Relaxed structures from a DFT study of As on Sn's site in SnO (P4/nmm)

They can include metastable forms and reference structures, such as a clean host or a free molecule. Learned potentials proposed many of the starting structures, and made any amorphous part.

A periodic cell (AsO24Sn23, charge +1), relaxed in r2SCAN+rVV10:
48
Lattice="7.5891 -3.7946 4.7668 3.7946 7.5891 -4.7668 -3.7946 7.5891 4.7668" pbc="T T T"
Sn 2.869 2.854 -1.179
Sn 6.595 6.628 -1.129
Sn 2.838 6.663 -1.134
Sn 2.837 10.422 -1.126
O 2.744 0.94 0.033
O 0.961 2.722 0.019
O 4.714 2.804 -0.002
O 8.559 2.895 -0.015
O 2.814 4.722 -0.032
O 6.603 4.737 0.034
O 0.957 6.646 0.029
O 8.535 6.609 -0.03
O 2.844 8.546 0.043
O 6.625 8.518 0.029
O 0.945 10.433 0.031
O 4.733 10.447 0.032
O 4.708 6.633 0.051
As 0.953 0.949 0.831
Sn 4.768 0.952 1.179
Sn 0.962 4.747 1.168
Sn 4.71 4.728 1.173
Sn 8.524 4.752 1.178
Sn 0.941 8.54 1.18
Sn 4.736 8.542 1.194
Sn 0.945 12.34 1.164
Sn 6.619 -0.935 3.596
Sn 2.829 2.827 3.622
Sn 6.655 2.842 3.621
Sn -0.922 6.627 3.593
Sn 6.655 6.63 3.616
Sn 2.87 6.664 3.614
Sn 2.839 10.443 3.624
Sn 6.619 10.433 3.581
O 2.847 4.748 4.742
O 6.679 8.569 4.73
O 6.743 -2.835 4.794
O 6.685 0.918 4.763
O 4.743 2.819 4.75
O 6.643 4.731 4.767
O -0.973 4.767 4.76
O 0.947 6.688 4.75
O 4.767 6.657 4.775
O -2.847 6.763 4.776
O 2.879 8.56 4.793
Sn 4.745 0.935 5.908
Sn 4.745 4.737 5.903
Sn 0.959 4.762 5.908
Sn 4.778 8.56 5.914

A periodic cell (AsO24Sn23, charge -1), relaxed in r2SCAN+rVV10:
48
Lattice="7.5891 -3.7946 4.7668 3.7946 7.5891 -4.7668 -3.7946 7.5891 4.7668" pbc="T T T"
Sn 2.832 6.626 -1.168
Sn 6.646 6.661 -1.184
Sn 2.895 10.427 -1.219
Sn 2.827 2.826 -1.021
O 10.19 4.697 -0.23
O 0.907 13.992 -0.231
O 6.674 4.745 -0.054
O 2.87 8.543 -0.055
O 1.005 10.465 -0.105
O 4.747 2.81 0.048
O 4.741 6.626 -0.049
O 8.502 2.754 0.074
O 2.805 4.72 0.055
O 0.962 6.678 0.065
O 2.736 0.951 0.332
O 0.919 2.749 0.287
Sn 8.576 4.731 1.099
Sn 0.988 8.609 1.134
Sn 4.77 8.555 1.114
Sn 0.96 12.342 1.056
Sn 4.783 4.773 1.179
Sn 4.806 0.943 1.282
Sn 0.931 4.808 1.259
As 1.248 1.285 1.452
Sn 2.821 2.847 3.485
Sn 6.646 -1.024 3.645
Sn 6.61 6.634 3.583
Sn 2.865 10.386 3.644
Sn 6.608 10.408 3.597
Sn 6.654 2.854 3.671
Sn 2.792 6.628 3.676
Sn -1.009 6.678 3.664
O 4.731 -0.873 4.726
O 2.856 0.987 4.721
O 0.973 2.846 4.731
O -0.87 4.735 4.68
O 4.712 6.604 4.745
O 6.722 0.941 4.798
O 4.822 2.858 4.844
O 6.668 4.799 4.789
O 2.837 8.498 4.833
O 6.589 8.455 4.793
O 2.791 4.804 4.867
O 0.893 6.725 4.856
Sn 4.75 0.972 5.911
Sn 0.929 4.738 5.935
Sn 4.726 4.749 5.944
Sn 4.757 8.485 5.953

A periodic cell (AsO24Sn23, charge -3), relaxed in r2SCAN+rVV10:
48
Lattice="7.5891 -3.7946 4.7668 3.7946 7.5891 -4.7668 -3.7946 7.5891 4.7668" pbc="T T T"
Sn 6.673 6.741 -1.35
Sn 2.883 6.58 -1.274
Sn 2.884 10.451 -1.301
Sn 2.751 2.795 -1.034
O 10.192 4.686 -0.257
O 0.855 3.095 -0.21
O 2.878 8.484 -0.161
O 0.897 14.003 -0.214
O 4.829 6.628 -0.149
O 2.908 4.742 0.015
O 0.951 6.626 -0.044
O 1.047 10.458 -0.028
O 4.725 2.785 0.095
O 6.698 4.626 0.066
O 8.599 6.696 0.196
O 2.646 0.987 0.388
Sn 4.785 8.52 1.026
Sn 0.901 4.736 1.089
Sn 8.613 4.732 1.126
Sn 1.04 8.544 1.096
Sn 1 12.364 1.09
Sn 4.805 4.769 1.156
Sn 4.748 0.962 1.312
As 1.373 0.926 1.866
Sn 2.776 2.752 3.356
Sn 6.558 -0.981 3.63
Sn 6.595 2.9 3.633
Sn 6.676 6.644 3.603
Sn 6.61 10.403 3.592
Sn -1.032 6.738 3.688
Sn 2.744 6.654 3.662
Sn 2.843 10.39 3.705
O 0.957 2.806 4.648
O 2.93 0.995 4.744
O 6.554 1.05 4.745
O -0.86 4.769 4.664
O 4.731 6.623 4.665
O 4.766 2.974 4.811
O 6.698 4.811 4.793
O 2.754 4.876 4.836
O 6.638 8.423 4.835
O 4.748 10.276 4.812
O 0.845 6.758 4.873
O 2.815 8.486 4.876
Sn 4.746 1.027 5.944
Sn 0.921 4.716 5.926
Sn 4.675 4.787 5.898
Sn 4.765 8.459 5.946

A periodic cell (AsO24Sn23, charge -2, atomic moments summing to 0.6 μB), relaxed in r2SCAN+rVV10:
48
Lattice="7.5891 -3.7946 4.7668 3.7946 7.5891 -4.7668 -3.7946 7.5891 4.7668" pbc="T T T"
Sn 2.876 10.445 -1.272
Sn 2.872 6.585 -1.246
Sn 6.71 6.687 -1.202
Sn 2.76 2.8 -1.025
O 0.894 14.003 -0.258
O 10.207 4.709 -0.219
O 0.884 3.045 -0.12
O 4.814 6.642 -0.113
O 2.876 8.5 -0.143
O 1.03 10.456 -0.064
O 2.909 4.743 0.019
O 6.687 4.706 -0.041
O 0.957 6.626 -0.036
O 4.757 2.785 0.087
O 8.519 6.702 0.093
O 2.671 0.958 0.406
Sn 0.912 4.743 1.12
Sn 8.592 4.728 1.107
Sn 4.794 4.766 1.147
Sn 4.759 8.543 1.055
Sn 1.019 8.553 1.095
Sn 0.974 12.366 1.053
Sn 4.795 0.952 1.302
As 1.409 0.858 1.821
Sn 2.794 2.806 3.435
Sn 6.621 -0.982 3.632
Sn 6.609 2.881 3.636
Sn 6.654 6.635 3.579
Sn 6.6 10.431 3.589
Sn 2.763 6.632 3.653
Sn -1.022 6.735 3.662
Sn 2.837 10.377 3.661
O -0.874 4.77 4.642
O 0.945 2.84 4.684
O 4.732 6.606 4.68
O 2.895 1.008 4.755
O 6.574 1.019 4.766
O 4.762 2.947 4.813
O 6.685 4.794 4.782
O 6.61 8.447 4.788
O 2.838 8.477 4.844
O 4.718 10.316 4.818
O 2.754 4.853 4.859
O 0.862 6.751 4.854
Sn 4.737 1.03 5.932
Sn 0.898 4.746 5.913
Sn 4.695 4.783 5.913
Sn 4.766 8.466 5.932

A periodic cell (AsO24Sn23, atomic moments summing to 0.6 μB), relaxed in r2SCAN+rVV10:
48
Lattice="7.5891 -3.7946 4.7668 3.7946 7.5891 -4.7668 -3.7946 7.5891 4.7668" pbc="T T T"
Sn 2.848 6.656 -1.15
Sn 2.881 10.424 -1.176
Sn 2.881 2.871 -1.115
Sn 6.618 6.659 -1.143
O 10.245 4.734 -0.138
O 0.974 10.452 -0.082
O 0.925 14.039 -0.124
O 4.749 2.806 0
O 2.816 4.723 0.003
O 6.656 4.753 -0.018
O 4.727 6.621 0.018
O 0.98 6.678 0.037
O 2.866 8.553 -0.011
O 6.615 8.556 0.015
O 4.753 10.425 0.023
O 8.519 2.794 0.084
O 2.758 0.956 0.24
O 0.948 2.766 0.219
Sn 8.565 4.743 1.139
Sn 0.968 8.593 1.139
Sn 0.939 12.325 1.1
Sn 4.828 0.946 1.237
As 1.24 1.256 1.236
Sn 4.766 4.743 1.161
Sn 0.952 4.827 1.226
Sn 4.742 8.546 1.185
Sn 6.607 -1.001 3.649
Sn 2.818 2.835 3.608
Sn 6.666 2.842 3.632
Sn 2.809 6.642 3.646
Sn 6.606 6.633 3.596
Sn 2.897 10.413 3.634
Sn 6.633 10.437 3.636
Sn -1.007 6.621 3.663
O 4.713 -0.871 4.744
O -0.887 4.719 4.739
O 6.713 0.951 4.804
O 4.757 2.836 4.754
O 2.802 4.745 4.779
O 6.648 4.757 4.779
O 4.705 6.599 4.766
O 0.92 6.706 4.829
O 2.861 8.518 4.808
O 6.59 8.466 4.791
Sn 4.744 0.97 5.916
Sn 0.945 4.739 5.936
Sn 4.728 4.728 5.915
Sn 4.756 8.502 5.949

A periodic cell (AsO50Sn49, charge +1), relaxed in r2SCAN+rVV10:
100
Lattice="0 -11.3837 4.7668 -7.5891 3.7946 9.5336 -11.3837 3.7946 -4.7668" pbc="T T T"
Sn -12.316 -0.942 -1.147
Sn -8.569 -0.942 -1.144
Sn -12.331 2.865 -1.142
Sn -8.557 2.873 -1.142
O -10.441 -4.882 0.004
O -12.296 -2.884 -0.024
O -8.59 -2.879 -0.013
O -4.748 -2.841 0.012
O -6.686 -0.966 0.006
O -10.444 -0.945 0.044
O -2.837 -0.919 -0.023
O -4.776 0.94 0.026
O -12.33 0.965 -0.009
O -8.561 0.968 -0.013
O -14.231 2.85 -0.002
O -10.443 2.866 0.02
As -10.436 -6.64 0.818
Sn -2.833 -2.834 1.145
Sn -14.224 0.948 1.149
Sn -6.625 -6.631 1.181
Sn -6.657 -2.855 1.151
Sn -10.446 -2.844 1.179
Sn -2.872 0.94 1.177
Sn -10.445 0.972 1.167
Sn -6.678 0.954 1.159
Sn -14.241 4.743 1.159
Sn -4.762 -8.554 3.619
Sn -0.977 -8.537 3.585
Sn -12.327 -4.758 3.625
Sn -8.552 -4.759 3.626
Sn -4.732 -4.755 3.614
Sn -12.337 -0.951 3.618
Sn -8.546 -0.955 3.618
Sn -4.746 -0.953 3.618
Sn -16.143 2.838 3.618
Sn -12.353 2.859 3.617
Sn -8.548 2.85 3.61
O -6.636 -4.757 4.75
O -16.169 4.782 4.749
O -0.844 -10.44 4.795
O -2.835 -8.588 4.751
O -6.657 -8.531 4.766
O -4.725 -6.658 4.765
O -12.341 -6.639 4.799
O -8.546 -6.633 4.806
O -14.228 -4.751 4.761
O -10.442 -4.751 4.793
O -2.82 -4.761 4.765
O -12.332 -2.859 4.763
O -8.544 -2.862 4.764
O -4.734 -2.858 4.76
O -14.226 -0.955 4.77
O -6.645 -0.957 4.764
O -10.443 -0.948 4.772
O -16.13 0.937 4.765
O -8.547 0.948 4.761
O -4.75 0.943 4.763
O -12.349 0.955 4.764
O -6.64 2.843 4.753
O -14.26 2.864 4.781
O -10.453 2.853 4.762
O -12.358 4.764 4.779
O -18.024 6.78 4.77
Sn -2.838 -6.657 5.913
Sn -6.637 -6.641 5.928
Sn -14.228 -2.854 5.912
Sn -6.64 -2.86 5.912
Sn -10.439 -2.849 5.928
Sn -14.238 0.946 5.917
Sn -6.647 0.949 5.908
Sn -10.445 0.954 5.91
Sn -18.022 4.743 5.943
Sn -14.249 4.761 5.92
Sn -10.444 -6.635 5.959
Sn -8.563 2.834 8.35
Sn -4.743 -8.544 8.374
Sn -8.539 -4.756 8.379
Sn -4.739 -4.753 8.372
Sn -16.102 -4.748 8.352
Sn -12.319 -4.726 8.392
Sn -8.512 -0.955 8.381
Sn -16.106 -0.934 8.353
Sn -12.313 -0.95 8.388
Sn -12.363 2.85 8.387
O -4.737 -6.651 9.524
O -8.544 -6.646 9.543
O -6.636 -4.757 9.521
O -14.25 -4.693 9.526
O -10.431 -4.744 9.549
O -8.528 -2.854 9.528
O -14.248 -0.978 9.519
O -10.401 -0.928 9.537
O -8.492 0.986 9.518
O -16.239 -2.84 9.563
O -12.31 -2.829 9.569
O -6.637 -0.955 9.576
Sn -10.444 -6.642 10.688
Sn -6.636 -6.649 10.675
Sn -6.639 -2.872 10.687
Sn -10.41 -2.84 10.694

A periodic cell (AsO24Sn23, charge +1), relaxed in HSE06:
48
Lattice="7.5891 -3.7946 4.7668 3.7946 7.5891 -4.7668 -3.7946 7.5891 4.7668" pbc="T T T"
Sn 2.866 2.856 -1.164
Sn 6.599 6.625 -1.116
Sn 2.836 6.659 -1.128
Sn 2.838 10.422 -1.12
O 2.717 0.941 0.019
O 0.964 2.696 0.009
O 4.708 2.8 -0.005
O 8.566 2.9 -0.015
O 2.805 4.715 -0.028
O 6.599 4.731 0.038
O 0.958 6.647 0.029
O 4.704 6.627 0.046
O 8.544 6.598 -0.023
O 2.842 8.547 0.034
O 6.624 8.512 0.03
O 0.945 10.432 0.028
O 4.732 10.448 0.029
As 0.957 0.951 0.794
Sn 4.764 0.953 1.164
Sn 4.71 4.732 1.161
Sn 8.519 4.747 1.169
Sn 0.959 4.754 1.158
Sn 0.946 8.541 1.167
Sn 4.731 8.539 1.175
Sn 0.948 12.331 1.154
Sn 6.618 -0.937 3.616
Sn 2.836 2.831 3.642
Sn 6.654 2.845 3.637
Sn -0.923 6.628 3.61
Sn 6.654 6.632 3.629
Sn 2.872 6.664 3.633
Sn 2.84 10.441 3.637
Sn 6.62 10.433 3.602
O 0.941 6.692 4.749
O 6.684 8.576 4.735
O 6.772 -2.833 4.79
O 6.691 0.912 4.762
O 4.75 2.817 4.759
O 6.644 4.733 4.766
O -0.984 4.774 4.756
O 2.849 4.756 4.752
O 4.773 6.663 4.775
O -2.847 6.792 4.772
O 2.88 8.566 4.797
Sn 4.741 0.935 5.897
Sn 4.75 4.742 5.896
Sn 0.955 4.757 5.892
Sn 4.775 8.56 5.908

A periodic cell (AsO24Sn23, net moment 1 μB), relaxed in HSE06:
48
Lattice="7.5891 -3.7946 4.7668 3.7946 7.5891 -4.7668 -3.7946 7.5891 4.7668" pbc="T T T"
Sn 2.883 10.429 -1.158
Sn 2.902 2.887 -1.117
Sn 2.846 6.658 -1.136
Sn 6.623 6.66 -1.134
O 10.216 4.732 -0.149
O 0.976 10.45 -0.078
O 0.923 14.012 -0.142
O 4.746 2.809 0.002
O 2.818 4.724 0
O 6.651 4.752 -0.025
O 4.729 6.624 0.014
O 0.98 6.68 0.041
O 2.865 8.556 -0.011
O 6.615 8.56 0.011
O 4.76 10.428 0.022
O 8.507 2.784 0.086
O 2.756 0.961 0.231
O 0.957 2.76 0.211
Sn 4.77 4.749 1.146
Sn 8.552 4.733 1.124
Sn 0.968 8.594 1.132
Sn 0.932 12.319 1.085
Sn 4.832 0.942 1.219
As 1.274 1.287 1.223
Sn 0.947 4.827 1.207
Sn 4.745 8.551 1.169
Sn 2.821 2.839 3.619
Sn 6.607 6.633 3.617
Sn 2.892 10.409 3.647
Sn 6.628 10.434 3.645
Sn 6.596 -0.999 3.661
Sn 6.662 2.845 3.657
Sn -1.005 6.61 3.672
Sn 2.816 6.638 3.661
O 4.709 -0.866 4.745
O -0.881 4.719 4.742
O 6.71 0.955 4.809
O 4.756 2.836 4.765
O 2.806 4.744 4.783
O 6.649 4.759 4.787
O 4.707 6.596 4.772
O 0.924 6.704 4.828
O 2.86 8.512 4.809
O 6.58 8.458 4.801
Sn 4.74 0.967 5.908
Sn 0.95 4.74 5.925
Sn 4.731 4.734 5.909
Sn 4.751 8.498 5.946

A periodic cell (AsO24Sn23, net moment 1 μB), relaxed in HSE06:
48
Lattice="7.5891 -3.7946 4.7668 3.7946 7.5891 -4.7668 -3.7946 7.5891 4.7668" pbc="T T T"
Sn 2.861 2.854 -1.172
Sn 6.597 6.616 -1.13
Sn 2.834 6.659 -1.131
Sn 2.836 10.426 -1.13
O 2.713 0.939 0.007
O 0.964 2.703 0.006
O 4.707 2.797 -0.005
O 8.571 2.903 -0.019
O 2.807 4.716 -0.027
O 6.601 4.727 0.046
O 0.959 6.648 0.027
O 4.707 6.623 0.049
O 8.545 6.594 -0.028
O 6.627 8.51 0.022
O 2.851 8.55 0.031
O 0.945 10.432 0.026
O 4.74 10.454 0.034
As 0.955 0.952 0.783
Sn 4.762 0.955 1.179
Sn 4.709 4.73 1.173
Sn 8.516 4.749 1.18
Sn 0.957 4.757 1.169
Sn 0.947 8.543 1.175
Sn 4.735 8.541 1.185
Sn 0.949 12.335 1.163
Sn 6.612 -0.937 3.597
Sn 2.832 2.829 3.633
Sn 6.646 2.842 3.626
Sn -0.928 6.622 3.595
Sn 6.649 6.627 3.626
Sn 2.866 6.664 3.626
Sn 2.835 10.436 3.63
Sn 6.616 10.429 3.586
O 0.942 6.692 4.747
O 6.686 8.577 4.735
O 6.785 -2.833 4.776
O 6.689 0.913 4.766
O 4.747 2.817 4.766
O 6.643 4.731 4.772
O -0.979 4.775 4.76
O 2.854 4.759 4.751
O 4.775 6.665 4.781
O -2.844 6.783 4.768
O 2.883 8.566 4.805
Sn 4.744 0.932 5.913
Sn 4.748 4.745 5.916
Sn 0.954 4.764 5.913
Sn 4.778 8.567 5.919

A periodic cell (AsO24Sn23, charge -1), relaxed in HSE06:
48
Lattice="7.5891 -3.7946 4.7668 3.7946 7.5891 -4.7668 -3.7946 7.5891 4.7668" pbc="T T T"
Sn 2.83 6.64 -1.152
Sn 6.654 6.659 -1.176
Sn 2.877 10.44 -1.213
Sn 2.849 2.841 -1.025
O 10.163 4.691 -0.228
O 0.907 13.97 -0.231
O 6.676 4.743 -0.06
O 4.743 6.633 -0.054
O 2.861 8.553 -0.058
O 1.004 10.481 -0.093
O 4.748 2.808 0.045
O 2.808 4.719 0.048
O 8.488 2.743 0.087
O 0.967 6.679 0.08
O 2.736 0.953 0.311
O 0.923 2.742 0.271
Sn 8.561 4.722 1.094
Sn 0.985 8.616 1.128
Sn 4.771 8.566 1.086
Sn 0.956 12.34 1.059
Sn 0.934 4.805 1.236
Sn 4.788 4.776 1.157
Sn 4.803 0.932 1.26
As 1.268 1.3 1.411
Sn 2.78 2.808 3.443
Sn 6.609 6.647 3.604
Sn 6.609 10.405 3.613
Sn 6.633 -1.027 3.663
Sn 6.655 2.857 3.7
Sn 2.796 6.616 3.705
Sn -1.008 6.659 3.675
Sn 2.873 10.377 3.656
O 4.725 -0.864 4.727
O 2.855 0.993 4.7
O 0.972 2.846 4.698
O -0.866 4.73 4.681
O 4.721 6.606 4.749
O 6.731 0.932 4.808
O 6.683 4.816 4.787
O 2.832 8.486 4.845
O 6.584 8.451 4.818
O 4.876 2.864 4.882
O 2.794 4.841 4.907
O 0.884 6.721 4.863
Sn 4.746 0.98 5.898
Sn 0.932 4.728 5.918
Sn 4.728 4.749 5.935
Sn 4.75 8.479 5.956

A periodic cell (AsO24Sn23, charge -3), relaxed in HSE06:
48
Lattice="7.5891 -3.7946 4.7668 3.7946 7.5891 -4.7668 -3.7946 7.5891 4.7668" pbc="T T T"
Sn 6.604 6.812 -1.427
Sn 2.88 10.449 -1.273
Sn 2.866 6.574 -1.25
Sn 2.734 2.806 -1.035
O 10.167 4.669 -0.29
O 0.837 3.119 -0.218
O 4.844 6.625 -0.179
O 0.894 13.978 -0.217
O 2.893 8.473 -0.15
O 2.917 4.74 0.007
O 0.961 6.629 -0.039
O 1.086 10.46 -0.014
O 4.717 2.767 0.092
O 6.718 4.536 0.114
O 8.677 6.7 0.26
O 2.609 1.004 0.356
Sn 4.802 8.509 1
Sn 8.617 4.736 1.121
Sn 0.887 4.756 1.068
Sn 4.826 4.753 1.13
Sn 1.043 8.546 1.095
Sn 1.006 12.345 1.079
Sn 4.745 0.971 1.289
As 1.331 0.929 1.779
Sn 2.71 2.706 3.309
Sn 6.689 6.634 3.619
Sn 6.608 10.392 3.588
Sn 6.528 -0.974 3.65
Sn 6.572 2.924 3.672
Sn -1.038 6.728 3.678
Sn 2.736 6.66 3.691
Sn 2.867 10.363 3.729
O 0.966 2.798 4.64
O -0.847 4.773 4.645
O 4.74 6.626 4.641
O 2.948 0.995 4.694
O 6.554 1.092 4.776
O 6.727 4.834 4.803
O 4.786 10.211 4.792
O 4.801 3.012 4.864
O 2.738 4.965 4.914
O 0.802 6.785 4.882
O 6.668 8.373 4.862
O 2.81 8.473 4.922
Sn 4.745 1.038 5.94
Sn 0.908 4.726 5.925
Sn 4.664 4.813 5.903
Sn 4.791 8.435 5.947

A periodic cell (AsO24Sn23, charge -2, net moment 1 μB), relaxed in HSE06:
48
Lattice="7.5891 -3.7946 4.7668 3.7946 7.5891 -4.7668 -3.7946 7.5891 4.7668" pbc="T T T"
Sn 2.875 10.443 -1.252
Sn 2.871 6.594 -1.227
Sn 6.706 6.684 -1.185
Sn 2.762 2.805 -1.018
O 0.891 13.977 -0.271
O 10.188 4.714 -0.224
O 0.884 3.067 -0.135
O 4.817 6.651 -0.107
O 2.876 8.502 -0.131
O 1.031 10.462 -0.063
O 2.921 4.744 0.015
O 6.681 4.703 -0.043
O 0.957 6.628 -0.036
O 4.765 2.785 0.089
O 8.513 6.706 0.091
O 2.669 0.951 0.399
Sn 0.968 12.361 1.045
Sn 8.577 4.73 1.096
Sn 0.907 4.757 1.098
Sn 4.799 4.761 1.14
Sn 4.766 8.546 1.054
Sn 1.012 8.555 1.084
Sn 4.801 0.952 1.28
As 1.441 0.839 1.815
Sn 2.78 2.782 3.419
Sn 6.615 -0.974 3.636
Sn 6.649 6.638 3.596
Sn 6.593 10.433 3.593
Sn 6.606 2.883 3.651
Sn 2.761 6.633 3.667
Sn -1.022 6.72 3.666
Sn 2.844 10.379 3.673
O -0.867 4.767 4.645
O 2.897 1.01 4.749
O 0.953 2.829 4.675
O 4.731 6.603 4.68
O 6.566 1.027 4.774
O 4.779 2.951 4.825
O 6.695 4.8 4.776
O 6.603 8.44 4.797
O 2.843 8.475 4.846
O 4.714 10.311 4.825
O 2.756 4.877 4.874
O 0.859 6.753 4.86
Sn 4.731 1.031 5.923
Sn 0.909 4.744 5.9
Sn 4.695 4.784 5.895
Sn 4.764 8.462 5.926

A periodic cell (AsO24Sn23, charge +1), relaxed in DD-RSH-CAM:
48
Lattice="7.5891 -3.7946 4.7668 3.7946 7.5891 -4.7668 -3.7946 7.5891 4.7668" pbc="T T T"
Sn 2.864 2.853 -1.147
Sn 6.602 6.626 -1.099
Sn 2.833 6.656 -1.107
Sn 2.835 10.422 -1.103
O 2.712 0.94 0.014
O 0.961 2.687 0.001
O 4.706 2.798 -0.004
O 8.57 2.904 -0.015
O 2.8 4.712 -0.027
O 6.599 4.733 0.041
O 0.954 6.646 0.032
O 4.704 6.626 0.043
O 8.546 6.598 -0.021
O 2.841 8.546 0.032
O 6.626 8.514 0.028
O 0.946 10.433 0.033
O 4.732 10.45 0.026
As 0.956 0.95 0.785
Sn 4.769 0.952 1.149
Sn 4.707 4.732 1.139
Sn 0.957 4.755 1.143
Sn 0.945 8.54 1.147
Sn 0.95 12.331 1.137
Sn 8.518 4.75 1.151
Sn 4.731 8.54 1.151
Sn 6.618 -0.94 3.63
Sn -0.924 6.629 3.624
Sn 6.624 10.435 3.615
Sn 2.836 2.833 3.654
Sn 6.652 2.843 3.66
Sn 6.657 6.633 3.652
Sn 2.87 6.663 3.653
Sn 2.84 10.443 3.662
O 6.689 8.58 4.735
O 6.777 -2.834 4.785
O 6.691 0.908 4.764
O 4.749 2.817 4.761
O 6.642 4.732 4.766
O -0.984 4.776 4.757
O 2.848 4.755 4.754
O 0.939 6.694 4.751
O 4.774 6.663 4.774
O -2.845 6.8 4.764
O 2.88 8.565 4.797
Sn 4.741 0.936 5.885
Sn 4.75 4.743 5.881
Sn 0.955 4.757 5.88
Sn 4.778 8.56 5.886

A periodic cell (AsO24Sn23, net moment 1 μB), relaxed in DD-RSH-CAM:
48
Lattice="7.5891 -3.7946 4.7668 3.7946 7.5891 -4.7668 -3.7946 7.5891 4.7668" pbc="T T T"
Sn 2.92 2.904 -1.107
Sn 2.85 6.664 -1.117
Sn 6.624 6.663 -1.118
Sn 2.88 10.427 -1.141
O 10.188 4.732 -0.151
O 0.975 10.448 -0.073
O 0.924 13.983 -0.147
O 4.752 2.813 0.004
O 2.823 4.731 0
O 6.65 4.755 -0.028
O 4.733 6.63 0.015
O 0.98 6.679 0.036
O 2.866 8.559 -0.006
O 6.614 8.565 0.006
O 8.502 2.78 0.085
O 2.758 0.969 0.223
O 0.968 2.763 0.205
Sn 8.541 4.729 1.109
Sn 4.775 4.757 1.129
Sn 0.966 8.589 1.112
Sn 0.929 12.311 1.072
Sn 4.834 0.938 1.196
As 1.301 1.313 1.21
Sn 0.949 4.831 1.187
Sn 4.75 8.557 1.152
Sn 2.823 2.841 3.636
Sn 6.604 6.635 3.634
Sn 6.583 -1.004 3.686
Sn 6.657 2.842 3.672
Sn -1.008 6.595 3.695
Sn 2.815 6.634 3.68
Sn 2.894 10.407 3.665
Sn 6.631 10.437 3.666
O -0.877 4.708 4.748
O 4.701 -0.859 4.75
O 6.707 0.956 4.814
O 0.968 2.837 4.782
O 4.757 2.836 4.767
O 2.805 4.743 4.784
O 6.647 4.758 4.783
O 4.704 6.593 4.772
O 0.925 6.698 4.831
O 2.857 8.508 4.807
O 6.577 8.453 4.805
Sn 4.734 0.97 5.893
Sn 0.953 4.733 5.908
Sn 4.731 4.735 5.891
Sn 4.748 8.497 5.923

A periodic cell (AsO24Sn23, net moment 1 μB), relaxed in DD-RSH-CAM:
48
Lattice="7.5891 -3.7946 4.7668 3.7946 7.5891 -4.7668 -3.7946 7.5891 4.7668" pbc="T T T"
Sn 2.858 2.852 -1.157
Sn 6.6 6.615 -1.109
Sn 2.831 6.656 -1.112
Sn 2.833 10.427 -1.112
O 2.702 0.939 -0.003
O 0.964 2.694 -0.003
O 4.704 2.795 -0.006
O 8.575 2.906 -0.019
O 2.803 4.711 -0.026
O 6.601 4.725 0.05
O 0.958 6.646 0.03
O 4.706 6.622 0.046
O 8.549 6.591 -0.024
O 2.849 8.549 0.027
O 6.63 8.509 0.021
O 0.945 10.434 0.031
O 4.738 10.455 0.032
As 0.955 0.952 0.775
Sn 0.949 12.336 1.149
Sn 4.765 0.956 1.166
Sn 4.707 4.731 1.151
Sn 8.512 4.748 1.167
Sn 0.954 4.758 1.154
Sn 0.947 8.543 1.156
Sn 4.735 8.542 1.162
Sn 6.613 -0.941 3.612
Sn 6.645 2.84 3.647
Sn -0.93 6.624 3.61
Sn 6.651 6.628 3.647
Sn 2.864 6.664 3.648
Sn 6.62 10.431 3.6
Sn 2.833 2.83 3.652
Sn 2.834 10.436 3.652
O 0.939 6.696 4.748
O 6.689 8.58 4.734
O 6.796 -2.834 4.768
O 6.691 0.909 4.765
O 4.749 2.819 4.768
O 6.645 4.731 4.772
O -0.982 4.778 4.761
O 2.853 4.761 4.753
O 4.777 6.666 4.78
O -2.843 6.792 4.761
O 2.884 8.567 4.807
Sn 4.744 0.934 5.896
Sn 4.749 4.746 5.899
Sn 0.954 4.764 5.895
Sn 4.78 8.568 5.898

A periodic cell (AsO24Sn23, charge -1), relaxed in DD-RSH-CAM:
48
Lattice="7.5891 -3.7946 4.7668 3.7946 7.5891 -4.7668 -3.7946 7.5891 4.7668" pbc="T T T"
Sn 6.66 6.648 -1.162
Sn 2.855 10.445 -1.197
Sn 2.822 6.647 -1.125
Sn 2.879 2.857 -1.033
O 10.149 4.694 -0.201
O 0.921 13.966 -0.214
O 6.67 4.747 -0.054
O 4.742 6.641 -0.052
O 2.848 8.554 -0.052
O 1.005 10.489 -0.077
O 4.754 2.811 0.045
O 2.815 4.724 0.039
O 8.477 2.737 0.1
O 0.964 6.671 0.087
O 2.742 0.964 0.294
O 0.938 2.74 0.256
Sn 8.534 4.716 1.093
Sn 4.785 4.779 1.144
Sn 0.973 8.61 1.118
Sn 4.77 8.569 1.062
Sn 0.953 12.33 1.052
Sn 4.801 0.929 1.239
Sn 0.932 4.806 1.207
As 1.276 1.298 1.358
Sn 2.712 2.747 3.387
Sn 6.613 6.651 3.631
Sn 6.618 -1.023 3.687
Sn 6.66 2.86 3.714
Sn -1.001 6.644 3.685
Sn 2.803 6.614 3.729
Sn 2.873 10.374 3.684
Sn 6.62 10.41 3.653
O 4.715 -0.859 4.727
O 2.85 0.996 4.674
O 0.969 2.841 4.667
O -0.862 4.724 4.677
O 4.739 6.614 4.744
O 6.737 0.915 4.804
O 6.701 4.827 4.775
O 6.586 8.458 4.835
O 4.94 2.867 4.91
O 2.798 4.893 4.943
O 0.866 6.718 4.865
O 2.827 8.474 4.857
Sn 4.747 0.99 5.875
Sn 0.937 4.726 5.899
Sn 4.726 4.744 5.913
Sn 4.751 8.475 5.949
